Trigonal AgCu from first principles

The starting structure is that of Cu (Fm-3m), with half of the Cu replaced by Ag in one ordered arrangement.

Method
The geometry is from r2SCAN (VASP, 500 eV cutoff) under symmetry constraints. Values from PBEsol (VASP) and the machine-learned potential PET-OMAD-S follow a separate relaxation.

Computing times, on virtual CPUs of a shared AMD EPYC server
Method | k-points | One run
r2SCAN (VASP) | 17×17×17 | not given
r2SCAN (GPAW) | 17×17×17 | 5.7 min on 8 CPUs
PBEsol (VASP) | 17×17×17 | not given
PET-OMAD-S | n/a | under 1 s on 1 CPU
One run is the wall time to compute the 2-atom cell from scratch, at fixed geometry with those k-points, plus any analysis of its bands, orbitals and charges, which differs between methods.

The Fermi velocity is from interpolated bands, which at times puts it 10 to 20% too low. The density of states is a broadened average over interpolated bands, and can be 20% or more from the value at the Fermi level itself.

Properties
Formation energy (eV/atom): r2SCAN gives 0.142, PBEsol gives 0.121, PET-OMAD-S gives 0.122
Volume per atom (Å³): r2SCAN gives 14.58, PBEsol gives 14.19, PET-OMAD-S gives 14.17
Bulk modulus (GPa): PET-OMAD-S gives 132
Density of states at E_F (states/eV per atom): r2SCAN gives 0.27, PBEsol gives 0.28
Mean Fermi velocity (10⁵ m/s): r2SCAN gives 12.9, PBEsol gives 12.3

It has no band gap in r2SCAN.

Stability
At 0 K, PET-OMAD-S finds no imaginary vibration in a supercell of 64 atoms. In r2SCAN it is unstable against its elements.

Structure
The crystal is trigonal, R-3m (No. 166, hexagonal axes), with a = 2.776 Å, c = 13.109 Å. Its sites are Cu 3b (0, 0, 1/2); Ag 3a (0, 0, 0).